Relaxed structures: MoReSn2S8

In MoReSn2S8, every S atom was replaced by Se or Te. Each began in the structure of MoReSn2S8, and the atoms and the lattice relaxed within its symmetry.

MoReSn2S8 (P3m1), relaxed in rev-vdW-DF2 (VASP):
{"group": "P3m1", "cell": {"a": 3.41, "c": 23.95}, "sites": [["Mo", "1a", 0, 0, 0.3721], ["Re", "1b", "1/3", "2/3", 0.1259], ["S", "1a", 0, 0, 0.0665], ["S", "1a", 0, 0, 0.1852], ["S", "1a", 0, 0, 0.5548], ["S", "1a", 0, 0, 0.6923], ["S", "1b", "1/3", "2/3", 0.3097], ["S", "1b", "1/3", "2/3", 0.4346], ["S", "1b", "1/3", "2/3", 0.8097], ["S", "1b", "1/3", "2/3", 0.9474], ["Sn", "1a", 0, 0, 0.8782], ["Sn", "1b", "1/3", "2/3", 0.6236]]}

MoReSn2Se8 (P3m1), held on the lattice of MoReSn2S8, relaxed in rev-vdW-DF2 (VASP):
{"group": "P3m1", "cell": {"a": 3.41, "c": 23.95}, "sites": [["Mo", "1a", 0, 0, 0.3719], ["Re", "1b", "1/3", "2/3", 0.1263], ["Se", "1a", 0, 0, 0.0602], ["Se", "1a", 0, 0, 0.1913], ["Se", "1a", 0, 0, 0.5484], ["Se", "1a", 0, 0, 0.7038], ["Se", "1b", "1/3", "2/3", 0.3045], ["Se", "1b", "1/3", "2/3", 0.44], ["Se", "1b", "1/3", "2/3", 0.798], ["Se", "1b", "1/3", "2/3", 0.9541], ["Sn", "1a", 0, 0, 0.8773], ["Sn", "1b", "1/3", "2/3", 0.6243]]}
